Ta2CSi (Pmm2)

Ta2CSi was built from Hf2CSi (Pmm2; itself made from TiSi by substitution) by replacing Hf by Ta.

How was it computed?
GPAW relaxed the cell in PBE, with GPAW's PBE PAW data sets, plane waves to 550 eV, Gaussian smearing of 0.1 eV. A copy was also relaxed with the machine-learned potential PET-MAD-S 1.6.

Computing times, on virtual CPUs of a shared server
Method | k-points | One run
PBE (GPAW) | 13×13×6 | 3.3 min on 2 CPUs
r2SCAN (GPAW) | 13×13×6 | 8.7 min on 2 CPUs
PET-MAD-S 1.6 | n/a | under 1 s on 1 CPU
One run is the wall time to compute the 4-atom cell from scratch, at fixed geometry with those k-points, plus any analysis of its bands, orbitals and charges, which differs between methods.

The density of states is a broadened average over interpolated bands, and can be 20% or more from the value at the Fermi level itself. The formation energy's elemental references include diamond-cubic C. The Fermi velocity is from interpolated bands, which at times puts it 10 to 20% too low.

Where are the atoms?
data_Ta2CSi
_symmetry_space_group_name_H-M 'Pmm2'
_symmetry_Int_Tables_number 25
_cell_length_a 2.912
_cell_length_b 3.075
_cell_length_c 6.52
_cell_angle_alpha 90
_cell_angle_beta 90
_cell_angle_gamma 90
loop_
_atom_site_label
_atom_site_fract_x
_atom_site_fract_y
_atom_site_fract_z
C1 0.5 0 0.3701
Si1 0.5 0.5 0.8363
Ta1 0 0 0.1063
Ta2 0 0.5 0.4843

What does the calculation predict?
Property | Method and value
Formation energy (eV/atom) | PBE gives −0.179, PET-MAD-S 1.6 gives −0.272
Volume per atom (Å³) | PBE gives 14.60, PET-MAD-S 1.6 gives 14.25
Bulk modulus (GPa) | PET-MAD-S 1.6 gives 206
Density of states at E_F (states/eV per atom) | PBE gives 0.57
Mean Fermi velocity (10⁵ m/s) | PBE gives 3.1

It has no band gap in PBE, and the states at the Fermi level are mainly Ta d.

What is known of its stability?
At 0 K, PET-MAD-S 1.6 finds no imaginary vibration in a supercell of 16 atoms.